Relaxed structures: TaWS2Se2

One point defect at a time was put into TaWS2Se2: S vacancy (next to 3 Ta); Ta vacancy; F interstitial. The perfect cell has 24 atoms. Its lattice was held, and the atoms relaxed.

A neutral S vacancy (next to 3 Ta) in TaWS2Se2 (P3m1), 24-atom cell, relaxed in PBE+D3(BJ) (VASP):
{"group": "P3m1", "cell": {"a": 6.579, "c": 12.352}, "sites": [["S", "1c", "2/3", "1/3", 0.6231], ["S", "3d", 0.004, 0.502, 0.1205], ["S", "3d", 0.1669, 0.3338, 0.6232], ["Se", "1a", 0, 0, 0.3936], ["Se", "1c", "2/3", "1/3", 0.8829], ["Se", "3d", 0.0051, 0.5025, 0.382], ["Se", "3d", 0.1664, 0.3327, 0.8826], ["Ta", "1c", "2/3", "1/3", 0.2443], ["Ta", "3d", 0.1572, 0.3144, 0.2439], ["W", "1a", 0, 0, 0.745], ["W", "3d", 0.5001, 0.0003, 0.7454]]}

A neutral Ta vacancy in TaWS2Se2 (P3m1), 24-atom cell, relaxed in PBE+D3(BJ) (VASP):
{"group": "P3m1", "cell": {"a": 6.579, "c": 12.352}, "sites": [["S", "1a", 0, 0, 0.1165], ["S", "1c", "2/3", "1/3", 0.6247], ["S", "3d", 0.166, 0.332, 0.6252], ["S", "3d", 0.5053, 0.0106, 0.1208], ["Se", "1a", 0, 0, 0.374], ["Se", "1c", "2/3", "1/3", 0.8837], ["Se", "3d", 0.0197, 0.5099, 0.3893], ["Se", "3d", 0.1669, 0.3338, 0.8844], ["Ta", "3d", 0.1746, 0.3492, 0.2366], ["W", "1a", 0, 0, 0.7477], ["W", "3d", 0.0002, 0.5001, 0.7468]]}

A neutral F interstitial in TaWS2Se2 (P3m1), 24-atom cell, relaxed in PBE+D3(BJ) (VASP):
{"group": "P3m1", "cell": {"a": 6.579, "c": 12.352}, "sites": [["F", "1a", 0, 0, 0.2471], ["S", "1b", "1/3", "2/3", 0.6237], ["S", "1c", "2/3", "1/3", 0.1123], ["S", "3d", 0.1733, 0.3466, 0.1151], ["S", "3d", 0.3331, 0.1666, 0.6237], ["Se", "1b", "1/3", "2/3", 0.8832], ["Se", "1c", "2/3", "1/3", 0.3907], ["Se", "3d", 0.1724, 0.3448, 0.3893], ["Se", "3d", 0.3327, 0.1664, 0.8828], ["Ta", "1b", "1/3", "2/3", 0.2419], ["Ta", "3d", 0.3548, 0.1774, 0.2432], ["W", "1c", "2/3", "1/3", 0.7457], ["W", "3d", 0.1669, 0.3339, 0.7456]]}
